Relaxed structures: Cs2As3

In Cs2As3, a fraction x of the As atoms was replaced by P. Every composition used one cell of 10 atoms with 6 of these sites, and the atoms and the lattice relaxed.

Cs2As3 (Fmmm), relaxed in HSE06 (VASP):
{"group": "Fmmm", "cell": {"a": 9.796, "b": 10.546, "c": 15.915}, "sites": [["As", "8i", 0, 0, 0.3499], ["As", "16n", 0.21, 0, 0.4253], ["Cs", "8f", 0.25, 0.25, 0.25], ["Cs", "8h", 0, 0.2296, 0]]}

Cs2As3 (Fmmm), relaxed in PBEsol (GPAW):
{"group": "Fmmm", "cell": {"a": 9.575, "b": 10.383, "c": 15.608}, "sites": [["As", "8i", 0, 0, 0.3459], ["As", "16n", 0.2162, 0, 0.4234], ["Cs", "8f", 0.25, 0.25, 0.25], ["Cs", "8h", 0, 0.2318, 0]]}

Cs2As3 (Fmmm), relaxed in AM05 (Quantum ESPRESSO):
{"group": "Fmmm", "cell": {"a": 9.76, "b": 10.5, "c": 15.869}, "sites": [["As", "8i", 0, 0, 0.3483], ["As", "16n", 0.2126, 0, 0.4245], ["Cs", "8f", 0.25, 0.25, 0.25], ["Cs", "8h", 0, 0.234, 0]]}

Cs2As3 (Fmmm), relaxed in vdW-DF3-opt1 (Quantum ESPRESSO):
{"group": "Fmmm", "cell": {"a": 9.414, "b": 10.48, "c": 15.412}, "sites": [["As", "8i", 0, 0, 0.3426], ["As", "16n", 0.2214, 0, 0.4218], ["Cs", "8f", 0.25, 0.25, 0.25], ["Cs", "8h", 0, 0.2334, 0]]}

Cs2As3 (Fmmm), relaxed in PBEsol+D3(BJ) (SIESTA):
{"group": "Fmmm", "cell": {"a": 9.074, "b": 10.526, "c": 15.008}, "sites": [["As", "8i", 0, 0, 0.3377], ["As", "16n", 0.2306, 0, 0.4194], ["Cs", "8f", 0.25, 0.25, 0.25], ["Cs", "8h", 0, 0.2385, 0]]}

Cs2As2P (Fmmm), relaxed in PBEsol (GPAW):
{"group": "Fmmm", "cell": {"a": 9.437, "b": 10.239, "c": 15.565}, "sites": [["As", "16n", 0.2104, 0, 0.4229], ["Cs", "8f", 0.25, 0.25, 0.25], ["Cs", "8h", 0, 0.229, 0], ["P", "8i", 0, 0, 0.3505]]}

Cs2As2P (Fmmm), relaxed in r2SCAN (VASP):
{"group": "Fmmm", "cell": {"a": 9.599, "b": 10.411, "c": 15.751}, "sites": [["As", "16n", 0.2059, 0, 0.424], ["Cs", "8f", 0.25, 0.25, 0.25], ["Cs", "8h", 0, 0.2244, 0], ["P", "8i", 0, 0, 0.3526]]}

Cs2As2P (Fmmm), relaxed in vdW-DF3-opt1 (Quantum ESPRESSO):
{"group": "Fmmm", "cell": {"a": 9.28, "b": 10.329, "c": 15.395}, "sites": [["As", "16n", 0.2151, 0, 0.4214], ["Cs", "8f", 0.25, 0.25, 0.25], ["Cs", "8h", 0, 0.2305, 0], ["P", "8i", 0, 0, 0.3476]]}

Cs2As2P (Fmmm), relaxed in PBEsol+D3(BJ) (SIESTA):
{"group": "Fmmm", "cell": {"a": 8.992, "b": 10.32, "c": 15.046}, "sites": [["As", "16n", 0.2225, 0, 0.4194], ["Cs", "8f", 0.25, 0.25, 0.25], ["Cs", "8h", 0, 0.2339, 0], ["P", "8i", 0, 0, 0.3439]]}

Cs2AsP2 (C2/m), relaxed in PBEsol (GPAW):
{"group": "C2/m", "cell": {"a": 9.404, "b": 10.069, "c": 8.863, "beta": 120.53}, "sites": [["As", "4i", 0.1322, 0.5, 0.8479], ["Cs", "4g", 0, 0.2234, 0], ["Cs", "4h", 0, 0.2407, 0.5], ["P", "4i", 0.15, 0.5, 0.2943], ["P", "4i", 0.2248, 0, 0.8528]]}

Cs2AsP2 (C2/m), relaxed in r2SCAN (VASP):
{"group": "C2/m", "cell": {"a": 9.561, "b": 10.252, "c": 8.989, "beta": 120.77}, "sites": [["As", "4i", 0.1288, 0.5, 0.8505], ["Cs", "4g", 0, 0.2191, 0], ["Cs", "4h", 0, 0.2417, 0.5], ["P", "4i", 0.1484, 0.5, 0.2899], ["P", "4i", 0.2298, 0, 0.8547]]}

Cs2AsP2 (C2/m), relaxed in AM05 (Quantum ESPRESSO):
{"group": "C2/m", "cell": {"a": 9.557, "b": 10.192, "c": 9.035, "beta": 120.95}, "sites": [["As", "4i", 0.1301, 0.5, 0.8511], ["Cs", "4g", 0, 0.2264, 0], ["Cs", "4h", 0, 0.2412, 0.5], ["P", "4i", 0.1492, 0.5, 0.2899], ["P", "4i", 0.2276, 0, 0.8537]]}

Cs2AsP2 (C2/m), relaxed in vdW-DF3-opt1 (Quantum ESPRESSO):
{"group": "C2/m", "cell": {"a": 9.283, "b": 10.13, "c": 8.71, "beta": 119.92}, "sites": [["As", "4i", 0.1349, 0.5, 0.8434], ["Cs", "4g", 0, 0.2239, 0], ["Cs", "4h", 0, 0.2391, 0.5], ["P", "4i", 0.1511, 0.5, 0.2996], ["P", "4i", 0.222, 0, 0.8519]]}

Cs2AsP2 (C2/m), relaxed in PBEsol+D3(BJ) (SIESTA):
{"group": "C2/m", "cell": {"a": 9.032, "b": 10.081, "c": 8.435, "beta": 119.1}, "sites": [["As", "4i", 0.1391, 0.5, 0.8362], ["Cs", "4g", 0, 0.2263, 0], ["Cs", "4h", 0, 0.2361, 0.5], ["P", "4i", 0.1526, 0.5, 0.3073], ["P", "4i", 0.2175, 0, 0.8514]]}

Cs4AsP5 (Cm), relaxed in PBEsol (GPAW):
{"group": "Cm", "cell": {"a": 9.378, "b": 9.979, "c": 8.856, "beta": 121.23}, "sites": [["As", "2a", 0.1326, 0.5, 0.8489], ["Cs", "4b", 0.0027, 0.2206, 0.0027], ["Cs", "4b", 0.4973, 0.2544, 0.4976], ["P", "2a", 0.142, 0.5, 0.289], ["P", "2a", 0.2293, 0, 0.8599], ["P", "2a", 0.2758, 0.5, 0.1508], ["P", "2a", 0.3476, 0, 0.7061], ["P", "2a", 0.3727, 0, 0.1445]]}

Cs4AsP5 (Cm), relaxed in r2SCAN (VASP):
{"group": "Cm", "cell": {"a": 9.533, "b": 10.168, "c": 8.972, "beta": 121.41}, "sites": [["As", "2a", 0.3707, 0, 0.1488], ["Cs", "4b", 0.0028, 0.2459, 0.5021], ["Cs", "4b", 0.4971, 0.2836, 0.9973], ["P", "2a", 0.1239, 0.5, 0.8581], ["P", "2a", 0.1506, 0.5, 0.2898], ["P", "2a", 0.2295, 0, 0.8512], ["P", "2a", 0.2653, 0.5, 0.1379], ["P", "2a", 0.3601, 0, 0.7154]]}

Cs4AsP5 (Cm), relaxed in vdW-DF3-opt1 (Quantum ESPRESSO):
{"group": "Cm", "cell": {"a": 9.284, "b": 10.024, "c": 8.735, "beta": 120.98}, "sites": [["As", "2a", 0.3654, 0, 0.1546], ["Cs", "4b", 0.0035, 0.2447, 0.5023], ["Cs", "4b", 0.4967, 0.2797, 0.9967], ["P", "2a", 0.1288, 0.5, 0.8527], ["P", "2a", 0.1544, 0.5, 0.2994], ["P", "2a", 0.2211, 0, 0.8475], ["P", "2a", 0.2734, 0.5, 0.1416], ["P", "2a", 0.3565, 0, 0.7062]]}

Cs4AsP5 (Cm), relaxed in PBEsol+D3(BJ) (SIESTA):
{"group": "Cm", "cell": {"a": 9.069, "b": 9.945, "c": 8.515, "beta": 120.73}, "sites": [["As", "2a", 0.3621, 0, 0.1594], ["Cs", "4b", 0.0038, 0.2437, 0.5021], ["Cs", "4b", 0.4965, 0.2782, 0.9962], ["P", "2a", 0.1319, 0.5, 0.8485], ["P", "2a", 0.1573, 0.5, 0.3071], ["P", "2a", 0.2156, 0, 0.8451], ["P", "2a", 0.2788, 0.5, 0.1443], ["P", "2a", 0.3537, 0, 0.699]]}

Cs2P3 (Fmmm), relaxed in HSE06 (VASP):
{"group": "Fmmm", "cell": {"a": 9.521, "b": 10.092, "c": 15.247}, "sites": [["Cs", "8f", 0.25, 0.25, 0.25], ["Cs", "8h", 0, 0.2175, 0], ["P", "8i", 0, 0, 0.359], ["P", "16n", 0.1944, 0, 0.4298]]}

Cs2P3 (Fmmm), relaxed in r2SCAN (VASP):
{"group": "Fmmm", "cell": {"a": 9.505, "b": 10.084, "c": 15.155}, "sites": [["Cs", "8f", 0.25, 0.25, 0.25], ["Cs", "8h", 0, 0.2137, 0], ["P", "8i", 0, 0, 0.3576], ["P", "16n", 0.1951, 0, 0.4292]]}

Cs2P3 (Fmmm), relaxed in AM05 (Quantum ESPRESSO):
{"group": "Fmmm", "cell": {"a": 9.488, "b": 10.005, "c": 15.21}, "sites": [["Cs", "8f", 0.25, 0.25, 0.25], ["Cs", "8h", 0, 0.2208, 0], ["P", "8i", 0, 0, 0.3576], ["P", "16n", 0.1967, 0, 0.4291]]}

Cs2P3 (Fmmm), relaxed in vdW-DF3-opt1 (Quantum ESPRESSO):
{"group": "Fmmm", "cell": {"a": 9.278, "b": 9.922, "c": 14.824}, "sites": [["Cs", "8f", 0.25, 0.25, 0.25], ["Cs", "8h", 0, 0.217, 0], ["P", "8i", 0, 0, 0.353], ["P", "16n", 0.2016, 0, 0.427]]}

Cs2P3 (Fmmm), relaxed in PBEsol+D3(BJ) (SIESTA):
{"group": "Fmmm", "cell": {"a": 9.088, "b": 9.821, "c": 14.493}, "sites": [["Cs", "8f", 0.25, 0.25, 0.25], ["Cs", "8h", 0, 0.218, 0], ["P", "8i", 0, 0, 0.3493], ["P", "16n", 0.2057, 0, 0.4253]]}
